Relaxed structures: YInN2

Films of YInN2 with (001) faces were cut to different thicknesses. Each has the bulk's composition, and bare surfaces. The in-plane lattice was held at the bulk's, and all atoms relaxed.

The (001) surface of YInN2 (I41/amd), 4.6 Å film, relaxed in PBEsol (GPAW):
8
Lattice="4.8213 0 0 0 4.8213 0 0 0 15.3743" pbc="T T F"
Y 2.411 0 6.477
N 2.411 2.411 6.516
N 0 0 6.63
In 0 2.411 6.623
N 2.411 0 8.744
In 2.411 2.411 8.751
Y 0 0 8.897
N 0 2.411 8.858

The (001) surface of YInN2 (I41/amd), 7.0 Å film, relaxed in PBEsol (GPAW):
12
Lattice="4.8213 0 0 0 4.8213 0 0 0 17.691" pbc="T T F"
N 0 0 6.518
Y 2.411 0 6.482
In 0 2.411 6.62
N 2.411 2.411 6.595
Y 0 0 8.846
N 2.411 0 8.787
In 2.411 2.411 8.846
N 0 2.411 8.904
In 2.411 0 11.071
N 2.411 2.411 11.096
N 0 0 11.173
Y 0 2.411 11.209

The (001) surface of YInN2 (I41/amd), 9.3 Å film, relaxed in PBEsol (GPAW):
16
Lattice="4.8213 0 0 0 4.8213 0 0 0 20.0078" pbc="T T F"
N 0 0 6.524
Y 2.411 0 6.491
In 0 2.411 6.595
N 2.411 2.411 6.594
Y 0 0 8.837
N 2.411 0 8.817
N 0 2.411 8.837
In 2.411 2.411 8.852
N 0 0 11.171
In 2.411 0 11.156
Y 0 2.411 11.171
N 2.411 2.411 11.19
In 0 0 13.413
N 2.411 0 13.414
N 0 2.411 13.484
Y 2.411 2.411 13.517

The (001) surface of YInN2 (I41/amd), 11.6 Å film, relaxed in PBEsol (GPAW):
20
Lattice="4.8213 0 0 0 4.8213 0 0 0 22.3245" pbc="T T F"
N 0 0 6.534
Y 2.411 0 6.495
In 0 2.411 6.596
N 2.411 2.411 6.584
Y 0 0 8.84
N 2.411 0 8.819
N 0 2.411 8.84
In 2.411 2.411 8.838
N 2.411 2.411 11.118
N 0 0 11.206
In 2.411 0 11.162
Y 0 2.411 11.162
In 0 0 13.487
N 2.411 0 13.506
N 0 2.411 13.485
Y 2.411 2.411 13.485
N 0 0 15.741
In 0 2.411 15.729
Y 2.411 0 15.829
N 2.411 2.411 15.791
